Relaxed structures: Ni3O4

Biaxial strain was applied to Ni3O4 in the (001) plane. Positive strain is tensile. The atoms and the rest of the lattice relaxed, so that the only stress is the imposed one.

Ni3O4 (Cmmm), relaxed in r2SCAN (VASP):
{"group": "Cmmm", "cell": {"a": 5.83, "b": 7.89, "c": 2.857}, "sites": [["Ni", "2a", 0, 0, 0], ["Ni", "4f", 0.25, 0.25, 0.5], ["O", "4h", 0.2142, 0, 0.5], ["O", "4i", 0, 0.2372, 0]]}

Ni3O4 (Cmmm), relaxed in PBEsol (VASP):
{"group": "Cmmm", "cell": {"a": 5.839, "b": 7.854, "c": 2.849}, "sites": [["Ni", "2a", 0, 0, 0], ["Ni", "4f", 0.25, 0.25, 0.5], ["O", "4h", 0.2128, 0, 0.5], ["O", "4i", 0, 0.2374, 0]]}

Ni3O4 (Cmmm), -1.5% biaxial strain in the (001) plane, relaxed in r2SCAN (VASP):
{"group": "Cmmm", "cell": {"a": 5.743, "b": 7.771, "c": 2.895}, "sites": [["Ni", "2a", 0, 0, 0], ["Ni", "4f", 0.25, 0.25, 0.5], ["O", "4h", 0.2158, 0, 0.5], ["O", "4i", 0, 0.2397, 0]]}

Ni3O4 (Cmmm), -1.5% biaxial strain in the (001) plane, relaxed in PBEsol (VASP):
{"group": "Cmmm", "cell": {"a": 5.75, "b": 7.737, "c": 2.889}, "sites": [["Ni", "2a", 0, 0, 0], ["Ni", "4f", 0.25, 0.25, 0.5], ["O", "4h", 0.214, 0, 0.5], ["O", "4i", 0, 0.2401, 0]]}

Ni3O4 (Cmmm), +1.5% biaxial strain in the (001) plane, relaxed in r2SCAN (VASP):
{"group": "Cmmm", "cell": {"a": 5.918, "b": 8.008, "c": 2.823}, "sites": [["Ni", "2a", 0, 0, 0], ["Ni", "4f", 0.25, 0.25, 0.5], ["O", "4h", 0.2124, 0, 0.5], ["O", "4i", 0, 0.2347, 0]]}

Ni3O4 (Cmmm), +1.5% biaxial strain in the (001) plane, relaxed in PBEsol (VASP):
{"group": "Cmmm", "cell": {"a": 5.925, "b": 7.973, "c": 2.812}, "sites": [["Ni", "2a", 0, 0, 0], ["Ni", "4f", 0.25, 0.25, 0.5], ["O", "4h", 0.2116, 0, 0.5], ["O", "4i", 0, 0.2346, 0]]}

Ni3O4 (Cmmm), +3% biaxial strain in the (001) plane, relaxed in r2SCAN (VASP):
{"group": "Cmmm", "cell": {"a": 6.005, "b": 8.126, "c": 2.792}, "sites": [["Ni", "2a", 0, 0, 0], ["Ni", "4f", 0.25, 0.25, 0.5], ["O", "4h", 0.2106, 0, 0.5], ["O", "4i", 0, 0.2322, 0]]}

Ni3O4 (Cmmm), +3% biaxial strain in the (001) plane, relaxed in PBEsol (VASP):
{"group": "Cmmm", "cell": {"a": 6.013, "b": 8.091, "c": 2.778}, "sites": [["Ni", "2a", 0, 0, 0], ["Ni", "4f", 0.25, 0.25, 0.5], ["O", "4h", 0.2103, 0, 0.5], ["O", "4i", 0, 0.2321, 0]]}

Ni3O4 (Cmmm), +3% biaxial strain in the (001) plane, other dimensions held, relaxed in r2SCAN (VASP):
{"group": "Cmmm", "cell": {"a": 6.005, "b": 8.126, "c": 2.858}, "sites": [["Ni", "2a", 0, 0, 0], ["Ni", "4f", 0.25, 0.25, 0.5], ["O", "4h", 0.2084, 0, 0.5], ["O", "4i", 0, 0.2317, 0]]}

Ni3O4 (Cmmm), +3% biaxial strain in the (001) plane, other dimensions held, relaxed in PBEsol (VASP):
{"group": "Cmmm", "cell": {"a": 6.013, "b": 8.091, "c": 2.849}, "sites": [["Ni", "2a", 0, 0, 0], ["Ni", "4f", 0.25, 0.25, 0.5], ["O", "4h", 0.2074, 0, 0.5], ["O", "4i", 0, 0.2318, 0]]}
